Crystal record: CdGe3Se2Te2 (R3m)

CdGe3Se2Te2 was modelled from MgPb3Se2Te2 (R3m; itself made from PbSe by substitution) by replacing Mg by Cd, then replacing Pb by Ge.

How was it computed?
Structure relaxed by r2SCAN in the program VASP. Also run on that structure: the hybrid HSE06 (VASP). Relaxed separately: PBEsol (VASP).

Computing times, on virtual CPUs of a shared AMD EPYC server
Method | k-points | One run
r2SCAN (VASP) | 11×11×11 | 5.1 min on 16 CPUs
PBEsol (VASP) | 11×11×11 | 3.5 min on 6 CPUs
mBEEF (VASP) | 11×11×11 | 10 min on 8 CPUs
HSE06 (VASP) | 6×6×6 | 2.3 h on 16 CPUs
One run is the wall time to compute the 8-atom cell from scratch, at fixed geometry with those k-points, plus any analysis of its bands, orbitals and charges, which differs between methods.

A machine-learned potential finds that this structure, once disturbed, distorts and gains at least 20 meV per atom. Spin-orbit coupling is left out of the properties listed below, though the crystal holds Te.

What does the calculation predict?
Band gap (eV): r2SCAN gives 0.45, HSE06 gives 0.71, PBEsol gives 0.22
Formation energy (eV/atom): r2SCAN gives −0.177, PBEsol gives −0.202
Volume per atom (Å³): r2SCAN gives 25.75, PBEsol gives 23.96
Harmonic-mean electron mass (m_e): r2SCAN gives 0.165
Harmonic-mean hole mass (m_e): r2SCAN gives 0.26

In r2SCAN the gap is indirect; the valence edge is mainly Te p, Se p and Ge s; the conduction edge is mainly Ge p and Cd s.

What is known of its stability?
At 0 K, the machine-learned potential SevenNet-0 finds a vibration that is very soft or unstable.

Where are the atoms?
data_CdGe3Se2Te2
_symmetry_space_group_name_H-M 'R3m'
_symmetry_Int_Tables_number 160
_cell_length_a 4.132
_cell_length_b 4.132
_cell_length_c 41.793
_cell_angle_alpha 90
_cell_angle_beta 90
_cell_angle_gamma 120
loop_
_atom_site_label
_atom_site_fract_x
_atom_site_fract_y
_atom_site_fract_z
Cd1 0 0 0.0087
Se1 0 0 0.3704
Se2 0 0 0.8703
Te1 0 0 0.1222
Te2 0 0 0.62
Ge1 0 0 0.7522
Ge2 0 0 0.5062
Ge3 0 0 0.2498

Cd has 3 Se at 2.66 and 3 Te at 3.32 Å; Ge has 3 Se at 2.71 to 3.13 and 3 Te at 2.84 to 3.19 Å.